Relaxed structures: PtWS4

In PtWS4, every S atom was replaced by Se or Te. Each began in the structure of PtWS4, and the atoms and the lattice relaxed within its symmetry.

PtWSe4 (P2/m), held on the lattice of PtWS4, relaxed in rev-vdW-DF2 (VASP):
{"group": "P2/m", "cell": {"a": 5.335, "b": 3.41, "c": 6.237, "beta": 91.67}, "sites": [["Pt", "1f", 0, 0.5, 0.5], ["Se", "2m", 0.2726, 0, 0.3289], ["Se", "2n", 0.2847, 0.5, 0.8338], ["W", "1a", 0, 0, 0]]}
